Relaxed structures: Nb6AlGa

One point defect at a time was put into Nb6AlGa: Nb-on-Ga antisite; Al vacancy; Nb vacancy. The perfect cell has 32 atoms. Its lattice was held, and the atoms relaxed.

A neutral Nb-on-Ga antisite in Nb6AlGa (Pm-3), 32-atom cell, relaxed in r2SCAN (VASP):
{"group": "Im-3", "cell": {"a": 10.336}, "sites": [["Al", "8c", 0.25, 0.25, 0.25], ["Ga", "6b", 0, 0, 0.5], ["Nb", "2a", 0, 0, 0], ["Nb", "24g", 0, 0.124, 0.2534], ["Nb", "24g", 0, 0.3758, 0.2491]]}

A neutral Nb-on-Ga antisite in Nb6AlGa (Pm-3), 32-atom cell, relaxed in PBEsol (VASP):
{"group": "Im-3", "cell": {"a": 10.257}, "sites": [["Al", "8c", 0.25, 0.25, 0.25], ["Ga", "6b", 0, 0, 0.5], ["Nb", "2a", 0, 0, 0], ["Nb", "24g", 0, 0.1244, 0.2533], ["Nb", "24g", 0, 0.3756, 0.2491]]}

A neutral Al vacancy in Nb6AlGa (Pm-3), 32-atom cell, relaxed in r2SCAN (VASP):
{"group": "Im-3", "cell": {"a": 10.336}, "sites": [["Al", "6b", 0, 0, 0.5], ["Ga", "8c", 0.25, 0.25, 0.25], ["Nb", "24g", 0, 0.2506, 0.3741], ["Nb", "24g", 0, 0.2522, 0.1228]]}

A neutral Al vacancy in Nb6AlGa (Pm-3), 32-atom cell, relaxed in PBEsol (VASP):
{"group": "Im-3", "cell": {"a": 10.257}, "sites": [["Al", "6b", 0, 0, 0.5], ["Ga", "8c", 0.25, 0.25, 0.25], ["Nb", "24g", 0, 0.2504, 0.1228], ["Nb", "24g", 0, 0.2509, 0.3745]]}

A neutral Nb vacancy in Nb6AlGa (Pm-3), 32-atom cell, relaxed in r2SCAN (VASP):
{"group": "Imm2", "cell": {"a": 10.336, "b": 10.336, "c": 10.336}, "sites": [["Al", "4d", 0, 0.2459, 0.9997], ["Al", "4d", 0, 0.2536, 0.5016], ["Ga", "4c", 0.2462, 0, 0.2494], ["Ga", "4c", 0.2475, 0.5, 0.2488], ["Nb", "2a", 0, 0, 0.1239], ["Nb", "2a", 0, 0, 0.3729], ["Nb", "2a", 0, 0, 0.6234], ["Nb", "2a", 0, 0, 0.8777], ["Nb", "2b", 0, 0.5, 0.1085], ["Nb", "2b", 0, 0.5, 0.3755], ["Nb", "2b", 0, 0.5, 0.6459], ["Nb", "8e", 0.1221, 0.2539, 0.2475], ["Nb", "8e", 0.1255, 0.2454, 0.7494], ["Nb", "8e", 0.2444, 0.1271, 0.5], ["Nb", "8e", 0.2475, 0.3754, 0.5022]]}

A neutral Nb vacancy in Nb6AlGa (Pm-3), 32-atom cell, relaxed in PBEsol (VASP):
{"group": "Imm2", "cell": {"a": 10.257, "b": 10.257, "c": 10.257}, "sites": [["Al", "4d", 0, 0.2474, 0.9997], ["Al", "4d", 0, 0.2529, 0.5006], ["Ga", "4c", 0.247, 0, 0.2494], ["Ga", "4c", 0.2483, 0.5, 0.2496], ["Nb", "2a", 0, 0, 0.1239], ["Nb", "2a", 0, 0, 0.3716], ["Nb", "2a", 0, 0, 0.6237], ["Nb", "2a", 0, 0, 0.8785], ["Nb", "2b", 0, 0.5, 0.1117], ["Nb", "2b", 0, 0.5, 0.3754], ["Nb", "2b", 0, 0.5, 0.6433], ["Nb", "8e", 0.123, 0.2535, 0.2479], ["Nb", "8e", 0.1244, 0.2457, 0.749], ["Nb", "8e", 0.2448, 0.1261, 0.5005], ["Nb", "8e", 0.2479, 0.3748, 0.5018]]}
